Relaxed structures: CsRbK2Sr4Bi4

Biaxial strain was applied to CsRbK2Sr4Bi4 in the (001) plane. Positive strain is tensile. The atoms and the rest of the lattice relaxed, so that the only stress is the imposed one.

CsRbK2Sr4Bi4 (I4mm), relaxed in r2SCAN (VASP):
{"group": "I4mm", "cell": {"a": 8.116, "c": 17.432}, "sites": [["Bi", "2a", 0, 0, 0.2161], ["Bi", "2a", 0, 0, 0.7121], ["Bi", "4b", 0, 0.5, 0.4197], ["Cs", "2a", 0, 0, 0.0009], ["K", "4b", 0, 0.5, 0.1284], ["Rb", "2a", 0, 0, 0.5005], ["Sr", "8c", 0.2496, 0.2496, 0.8159]]}

CsRbK2Sr4Bi4 (I4mm), relaxed in WC (GPAW):
{"group": "I4mm", "cell": {"a": 8.015, "c": 17.29}, "sites": [["Bi", "2a", 0, 0, 0.2145], ["Bi", "2a", 0, 0, 0.7113], ["Bi", "4b", 0, 0.5, 0.4207], ["Cs", "2a", 0, 0, 0.0004], ["K", "4b", 0, 0.5, 0.1288], ["Rb", "2a", 0, 0, 0.5006], ["Sr", "8c", 0.2496, 0.2496, 0.816]]}

CsRbK2Sr4Bi4 (I4mm), -1.6% biaxial strain in the (001) plane, relaxed in r2SCAN (VASP):
{"group": "I4mm", "cell": {"a": 7.986, "c": 17.679}, "sites": [["Bi", "2a", 0, 0, 0.2139], ["Bi", "2a", 0, 0, 0.71], ["Bi", "4b", 0, 0.5, 0.4215], ["Cs", "2a", 0, 0, 0.0015], ["K", "4b", 0, 0.5, 0.1285], ["Rb", "2a", 0, 0, 0.5007], ["Sr", "8c", 0.2496, 0.2496, 0.8159]]}

CsRbK2Sr4Bi4 (I4mm), -1.6% biaxial strain in the (001) plane, relaxed in PBEsol (VASP):
{"group": "I4mm", "cell": {"a": 7.875, "c": 17.518}, "sites": [["Bi", "2a", 0, 0, 0.2119], ["Bi", "2a", 0, 0, 0.7088], ["Bi", "4b", 0, 0.5, 0.4228], ["Cs", "2a", 0, 0, 0.0007], ["K", "4b", 0, 0.5, 0.1294], ["Rb", "2a", 0, 0, 0.5003], ["Sr", "8c", 0.2496, 0.2496, 0.8159]]}

CsRbK2Sr4Bi4 (I4mm), -0.8% biaxial strain in the (001) plane, relaxed in r2SCAN (VASP):
{"group": "I4mm", "cell": {"a": 8.051, "c": 17.556}, "sites": [["Bi", "2a", 0, 0, 0.215], ["Bi", "2a", 0, 0, 0.711], ["Bi", "4b", 0, 0.5, 0.4206], ["Cs", "2a", 0, 0, 0.0012], ["K", "4b", 0, 0.5, 0.1285], ["Rb", "2a", 0, 0, 0.5006], ["Sr", "8c", 0.2496, 0.2496, 0.8159]]}

CsRbK2Sr4Bi4 (I4mm), -0.8% biaxial strain in the (001) plane, relaxed in PBEsol (VASP):
{"group": "I4mm", "cell": {"a": 7.939, "c": 17.396}, "sites": [["Bi", "2a", 0, 0, 0.213], ["Bi", "2a", 0, 0, 0.7098], ["Bi", "4b", 0, 0.5, 0.4219], ["Cs", "2a", 0, 0, 0.0004], ["K", "4b", 0, 0.5, 0.1293], ["Rb", "2a", 0, 0, 0.5002], ["Sr", "8c", 0.2496, 0.2496, 0.8159]]}

CsRbK2Sr4Bi4 (I4mm), +0.8% biaxial strain in the (001) plane, relaxed in r2SCAN (VASP):
{"group": "I4mm", "cell": {"a": 8.181, "c": 17.305}, "sites": [["Bi", "2a", 0, 0, 0.2174], ["Bi", "2a", 0, 0, 0.7132], ["Bi", "4b", 0, 0.5, 0.4187], ["Cs", "2a", 0, 0, 0.0007], ["K", "4b", 0, 0.5, 0.1284], ["Rb", "2a", 0, 0, 0.5003], ["Sr", "8c", 0.2496, 0.2496, 0.8159]]}

CsRbK2Sr4Bi4 (I4mm), +0.8% biaxial strain in the (001) plane, relaxed in PBEsol (VASP):
{"group": "I4mm", "cell": {"a": 8.067, "c": 17.144}, "sites": [["Bi", "2a", 0, 0, 0.2154], ["Bi", "2a", 0, 0, 0.712], ["Bi", "4b", 0, 0.5, 0.42], ["Cs", "2a", 0, 0, 0], ["K", "4b", 0, 0.5, 0.1293], ["Rb", "2a", 0, 0, 0.4999], ["Sr", "8c", 0.2496, 0.2496, 0.8159]]}

CsRbK2Sr4Bi4 (I4mm), +1.6% biaxial strain in the (001) plane, relaxed in r2SCAN (VASP):
{"group": "I4mm", "cell": {"a": 8.246, "c": 17.177}, "sites": [["Bi", "2a", 0, 0, 0.2187], ["Bi", "2a", 0, 0, 0.7143], ["Bi", "4b", 0, 0.5, 0.4177], ["Cs", "2a", 0, 0, 0.0005], ["K", "4b", 0, 0.5, 0.1284], ["Rb", "2a", 0, 0, 0.5001], ["Sr", "8c", 0.2496, 0.2496, 0.8159]]}

CsRbK2Sr4Bi4 (I4mm), +1.6% biaxial strain in the (001) plane, relaxed in PBEsol (VASP):
{"group": "I4mm", "cell": {"a": 8.131, "c": 17.015}, "sites": [["Bi", "2a", 0, 0, 0.2167], ["Bi", "2a", 0, 0, 0.7133], ["Bi", "4b", 0, 0.5, 0.4189], ["Cs", "2a", 0, 0, 0.9997], ["K", "4b", 0, 0.5, 0.1293], ["Rb", "2a", 0, 0, 0.4998], ["Sr", "8c", 0.2496, 0.2496, 0.8159]]}

CsRbK2Sr4Bi4 (I4mm), +1.6% biaxial strain in the (001) plane, relaxed in WC (GPAW):
{"group": "I4mm", "cell": {"a": 8.143, "c": 17.034}, "sites": [["Bi", "2a", 0, 0, 0.2171], ["Bi", "2a", 0, 0, 0.7137], ["Bi", "4b", 0, 0.5, 0.4185], ["Cs", "2a", 0, 0, 0.0001], ["K", "4b", 0, 0.5, 0.1287], ["Rb", "2a", 0, 0, 0.5003], ["Sr", "8c", 0.2496, 0.2496, 0.816]]}

CsRbK2Sr4Bi4 (I4mm), +1.6% biaxial strain in the (001) plane, other dimensions held, relaxed in r2SCAN (VASP):
{"group": "I4mm", "cell": {"a": 8.246, "c": 17.432}, "sites": [["Bi", "2a", 0, 0, 0.2186], ["Bi", "2a", 0, 0, 0.7146], ["Bi", "4b", 0, 0.5, 0.4175], ["Cs", "2a", 0, 0, 0.0012], ["K", "4b", 0, 0.5, 0.1278], ["Rb", "2a", 0, 0, 0.5009], ["Sr", "8c", 0.2497, 0.2497, 0.8159]]}

CsRbK2Sr4Bi4 (I4mm), +1.6% biaxial strain in the (001) plane, other dimensions held, relaxed in PBEsol (VASP):
{"group": "I4mm", "cell": {"a": 8.131, "c": 17.272}, "sites": [["Bi", "2a", 0, 0, 0.2166], ["Bi", "2a", 0, 0, 0.7135], ["Bi", "4b", 0, 0.5, 0.4187], ["Cs", "2a", 0, 0, 0.0004], ["K", "4b", 0, 0.5, 0.1287], ["Rb", "2a", 0, 0, 0.5006], ["Sr", "8c", 0.2497, 0.2497, 0.8159]]}
